Relaxed structures: MgHgS2

Films of MgHgS2 with (11-20) faces were cut to different thicknesses. Each has the bulk's composition, and bare surfaces. Indices refer to the conventional cell of the ordered crystal (R-3m). The in-plane lattice was held at the bulk's, and all atoms relaxed.

MgHgS2 (R-3m), relaxed in WC (SIESTA):
{"group": "R-3m", "cell": {"a": 3.914, "c": 21.541}, "sites": [["Hg", "3b", 0, 0, 0.5], ["Mg", "3a", 0, 0, 0], ["S", "6c", 0, 0, 0.3922]]}

The (11-20) surface of MgHgS2 (R-3m), 3.9 Å film, relaxed in HSE06 (VASP):
8
Lattice="7.5065 -0.0094 0 -2.0882 6.546 0 0 0 14.9674" pbc="T T F"
S 5.74 1.21 6.272
S -0.322 5.326 6.272
Hg 3.753 -0.005 6.439
Mg 0 0 7.443
Mg -1.044 3.273 7.524
Hg 2.709 3.268 8.528
S 0.722 2.053 8.695
S 4.696 4.483 8.695

The (11-20) surface of MgHgS2 (R-3m), 3.9 Å film, relaxed in PBEsol (VASP):
8
Lattice="7.4746 0 0 -2.0712 6.4927 0 0 0 14.9674" pbc="T T F"
S 5.707 1.226 6.259
S -0.304 5.267 6.259
Hg 3.737 0 6.477
Mg 0 0 7.421
Mg -1.036 3.246 7.546
Hg 2.702 3.246 8.49
S 0.732 2.02 8.708
S 4.671 4.472 8.708

The (11-20) surface of MgHgS2 (R-3m), 3.9 Å film, relaxed in r2SCAN (VASP):
8
Lattice="7.5301 0.0169 0 -2.0719 6.495 0 0 0 14.9674" pbc="T T F"
S 5.748 1.234 6.282
S -0.289 5.278 6.282
Hg 3.765 0.008 6.488
Mg 0 0 7.428
Mg -1.036 3.247 7.539
Hg 2.729 3.256 8.48
S 0.747 2.03 8.686
S 4.712 4.482 8.686

The (11-20) surface of MgHgS2 (R-3m), 3.9 Å film, relaxed in WC (SIESTA):
8
Lattice="7.5276 0.0295 0 -2.0603 6.4584 0 0 0 14.9674" pbc="T T F"
S 5.698 1.313 6.257
S -0.231 5.175 6.257
Hg 3.764 0.015 6.591
Mg 0 0 7.309
Mg -1.03 3.229 7.658
Hg 2.734 3.244 8.376
S 0.8 1.946 8.71
S 4.668 4.542 8.71

The (11-20) surface of MgHgS2 (R-3m), 5.9 Å film, relaxed in HSE06 (VASP):
12
Lattice="7.5065 -0.0094 0 -2.0882 6.546 0 0 0 16.9348" pbc="T T F"
Hg 3.753 -0.005 6.432
S 5.915 0.888 6.415
S -0.497 5.648 6.415
Mg -1.044 3.273 6.809
Mg 0 0 8.467
S 0.59 2.405 8.467
Hg 2.709 3.268 8.467
S 4.828 4.132 8.467
Mg -1.044 3.273 10.126
Hg 3.753 -0.005 10.503
S 5.915 0.888 10.52
S -0.497 5.648 10.52

The (11-20) surface of MgHgS2 (R-3m), 5.9 Å film, relaxed in PBEsol (VASP):
12
Lattice="7.4746 0 0 -2.0712 6.4927 0 0 0 16.9348" pbc="T T F"
S 5.911 0.855 6.433
S -0.508 5.638 6.433
Hg 3.737 0 6.513
Mg -1.036 3.246 6.8
Mg 0 0 8.467
S 0.583 2.393 8.467
Hg 2.702 3.246 8.467
S 4.82 4.1 8.467
Mg -1.036 3.246 10.135
Hg 3.737 0 10.421
S 5.911 0.855 10.502
S -0.508 5.638 10.502

The (11-20) surface of MgHgS2 (R-3m), 5.9 Å film, relaxed in r2SCAN (VASP):
12
Lattice="7.5301 0.0169 0 -2.0719 6.495 0 0 0 16.9348" pbc="T T F"
S 5.937 0.886 6.432
S -0.479 5.626 6.432
Hg 3.765 0.008 6.51
Mg -1.036 3.247 6.812
Mg 0 0 8.467
S 0.604 2.396 8.467
Hg 2.729 3.256 8.467
S 4.854 4.116 8.467
Mg -1.036 3.247 10.123
Hg 3.765 0.008 10.425
S 5.937 0.886 10.503
S -0.479 5.626 10.503

The (11-20) surface of MgHgS2 (R-3m), 5.9 Å film, relaxed in WC (SIESTA):
12
Lattice="7.5276 0.0295 0 -2.0603 6.4584 0 0 0 16.9348" pbc="T T F"
S 5.962 0.838 6.43
S -0.495 5.65 6.43
Hg 3.764 0.015 6.647
Mg -1.03 3.229 6.785
Mg 0 0 8.467
S 0.605 2.406 8.467
Hg 2.734 3.244 8.467
S 4.862 4.082 8.467
Mg -1.03 3.229 10.15
Hg 3.764 0.015 10.288
S 5.962 0.838 10.505
S -0.495 5.65 10.505

The (11-20) surface of MgHgS2 (R-3m), 7.9 Å film, relaxed in HSE06 (VASP):
16
Lattice="7.5065 -0.0094 0 -2.0882 6.546 0 0 0 18.9022" pbc="T T F"
S 5.734 1.228 5.923
S -0.316 5.309 5.923
Hg 3.753 -0.005 6.09
Mg 0 0 7.077
Mg -1.044 3.273 7.222
Hg 2.709 3.268 8.074
S 0.754 2.033 8.329
S 4.665 4.504 8.329
S 5.709 1.231 10.573
S -0.29 5.306 10.573
Hg 3.753 -0.005 10.828
Mg 0 0 11.68
Mg -1.044 3.273 11.825
Hg 2.709 3.268 12.812
S 0.728 2.036 12.979
S 4.69 4.501 12.979

The (11-20) surface of MgHgS2 (R-3m), 7.9 Å film, relaxed in PBEsol (VASP):
16
Lattice="7.4746 0 0 -2.0712 6.4927 0 0 0 18.9022" pbc="T T F"
S 5.645 1.344 6.241
S -0.242 5.149 6.241
Hg 3.737 0 6.48
Mg 0 0 7.169
Mg -1.036 3.246 7.781
Hg 2.702 3.246 8.374
S 0.834 1.871 8.623
S 4.569 4.622 8.623
S 5.605 1.376 10.28
S -0.202 5.117 10.28
Hg 3.737 0 10.528
Mg 0 0 11.121
Mg -1.036 3.246 11.733
Hg 2.702 3.246 12.422
S 0.794 1.902 12.662
S 4.61 4.59 12.662

The (11-20) surface of MgHgS2 (R-3m), 7.9 Å film, relaxed in r2SCAN (VASP):
16
Lattice="7.5301 0.0169 0 -2.0719 6.495 0 0 0 18.9022" pbc="T T F"
S 5.719 1.291 6.122
S -0.261 5.221 6.122
Hg 3.765 0.008 6.353
Mg 0 0 7.172
Mg -1.036 3.247 7.505
Hg 2.729 3.256 8.236
S 0.806 1.96 8.497
S 4.652 4.551 8.497
S 5.688 1.304 10.405
S -0.23 5.208 10.405
Hg 3.765 0.008 10.666
Mg 0 0 11.397
Mg -1.036 3.247 11.73
Hg 2.729 3.256 12.549
S 0.775 1.973 12.78
S 4.683 4.539 12.78
